Relaxed structures: Mg2Pb

In Mg2Pb, every Pb atom was replaced by Ge or Sn. Each began in the structure of Mg2Pb, and the atoms and the lattice relaxed within its symmetry.

Mg2Pb (Fm-3m), relaxed in SCAN (VASP):
{"group": "Fm-3m", "cell": {"a": 6.852}, "sites": [["Mg", "8c", 0.25, 0.25, 0.25], ["Pb", "4a", 0, 0, 0]]}

Mg2Sn (Fm-3m), held on the lattice of Mg2Pb, relaxed in PBEsol (VASP):
{"group": "Fm-3m", "cell": {"a": 6.828}, "sites": [["Mg", "8c", 0.25, 0.25, 0.25], ["Sn", "4a", 0, 0, 0]]}

Mg2Sn (Fm-3m), held on the lattice of Mg2Pb, relaxed in LDA (GPAW):
{"group": "Fm-3m", "cell": {"a": 6.738}, "sites": [["Mg", "8c", 0.25, 0.25, 0.25], ["Sn", "4a", 0, 0, 0]]}

Mg2Sn (Fm-3m), held on the lattice of Mg2Pb, relaxed in SCAN (VASP):
{"group": "Fm-3m", "cell": {"a": 6.852}, "sites": [["Mg", "8c", 0.25, 0.25, 0.25], ["Sn", "4a", 0, 0, 0]]}
